Relaxed structures: Sr2Mg3GaSn4

One point defect at a time was put into Sr2Mg3GaSn4: Sr-on-Mg antisite (5-fold site); Ga-on-Sn antisite (site 2 of 3). The perfect cell has 30 atoms. Its lattice was held, and the atoms relaxed.

A neutral Sr-on-Mg antisite (5-fold site) in Sr2Mg3GaSn4 (P-4m2), 30-atom cell, relaxed in r2SCAN:
30
Lattice="4.8509 -4.8509 0 4.8509 9.7018 0 0 0 11.7439" pbc="T T T"
Mg 4.851 0 0.037
Ga 2.425 2.425 0.012
Mg 9.671 4.812 0.031
Mg 4.882 4.889 0.031
Ga 7.343 2.43 0.06
Ga 7.21 7.272 0.06
Sn 2.409 0.023 1.532
Sn 2.442 4.828 1.532
Sn 7.276 4.851 1.598
Sr 4.849 -2.408 2.819
Sr 4.852 2.408 2.819
Sr 4.851 7.276 2.844
Mg 2.426 0.045 4.281
Mg 2.425 4.806 4.281
Mg 7.276 4.851 4.371
Sn 2.815 -2.361 5.743
Sn 6.886 2.361 5.743
Sn 4.897 -4.441 5.783
Sn 4.805 4.441 5.783
Sn 4.851 0 5.864
Sn 2.425 2.425 5.93
Sr 4.851 7.276 7.017
Mg 4.933 -2.276 7.608
Mg 4.769 2.276 7.608
Sr 2.411 0.051 8.931
Sr 2.44 4.8 8.931
Sr 7.276 4.851 8.859
Sn 4.851 7.276 10.189
Sn 4.801 -2.442 10.314
Sn 4.901 2.442 10.314

A neutral Sr-on-Mg antisite (5-fold site) in Sr2Mg3GaSn4 (P-4m2), 30-atom cell, relaxed in PBEsol:
30
Lattice="4.8089 -4.8089 0 4.8089 9.6179 0 0 0 11.6969" pbc="T T T"
Mg 4.809 0 0.033
Mg 9.578 4.755 0.034
Mg 4.848 4.863 0.034
Ga 7.308 2.402 0.079
Ga 7.119 7.216 0.079
Sn 2.38 0.052 1.514
Sn 2.429 4.757 1.514
Sn 7.213 4.809 1.598
Sr 4.774 -2.389 2.774
Sr 4.844 2.389 2.774
Sr 4.809 7.213 2.86
Mg 2.405 0.103 4.237
Mg 2.404 4.706 4.237
Mg 7.213 4.809 4.34
Sn 2.762 -2.316 5.678
Sn 6.856 2.316 5.678
Sn 4.854 -4.406 5.762
Sn 4.809 0 5.831
Sn 4.764 4.406 5.762
Sn 2.404 2.404 5.975
Sr 4.809 7.213 7.007
Mg 4.828 -2.247 7.599
Mg 4.79 2.247 7.599
Sr 2.378 0.086 8.92
Sr 2.431 4.723 8.92
Sr 7.213 4.809 8.864
Sn 4.809 7.213 10.126
Sn 4.715 -2.427 10.286
Sn 4.903 2.427 10.286
Ga 2.404 2.404 11.662

A neutral Ga-on-Sn antisite (site 2 of 3) in Sr2Mg3GaSn4 (P-4m2), 30-atom cell, relaxed in r2SCAN:
{"group": "C222", "cell": {"a": 6.86, "b": 20.581, "c": 11.744}, "sites": [["Ga", "2b", 0, 0.5, 0], ["Ga", "2d", 0, 0, 0.5], ["Ga", "4g", 0, 0.1665, 0], ["Mg", "2a", 0, 0, 0], ["Mg", "4g", 0, 0.3328, 0], ["Mg", "4k", 0.25, 0.25, 0.6301], ["Mg", "8l", 0.2363, 0.0783, 0.369], ["Sn", "2c", 0, 0.5, 0.5], ["Sn", "4h", 0, 0.1655, 0.5], ["Sn", "4h", 0, 0.3364, 0.5], ["Sn", "4k", 0.25, 0.25, 0.8666], ["Sn", "8l", 0.2494, 0.4163, 0.1326], ["Sr", "4k", 0.25, 0.25, 0.2567], ["Sr", "8l", 0.2461, 0.4161, 0.7468]]}

A neutral Ga-on-Sn antisite (site 2 of 3) in Sr2Mg3GaSn4 (P-4m2), 30-atom cell, relaxed in PBEsol:
{"group": "C222", "cell": {"a": 6.801, "b": 20.403, "c": 11.697}, "sites": [["Ga", "2b", 0, 0.5, 0], ["Ga", "2d", 0, 0, 0.5], ["Ga", "4g", 0, 0.1666, 0], ["Mg", "2a", 0, 0, 0], ["Mg", "4g", 0, 0.3326, 0], ["Mg", "4k", 0.25, 0.25, 0.6316], ["Mg", "8l", 0.2356, 0.0781, 0.3671], ["Sn", "2c", 0, 0.5, 0.5], ["Sn", "4h", 0, 0.1655, 0.5], ["Sn", "4h", 0, 0.3367, 0.5], ["Sn", "4k", 0.25, 0.25, 0.8669], ["Sn", "8l", 0.2493, 0.4162, 0.132], ["Sr", "4k", 0.25, 0.25, 0.2543], ["Sr", "8l", 0.2455, 0.4159, 0.7499]]}
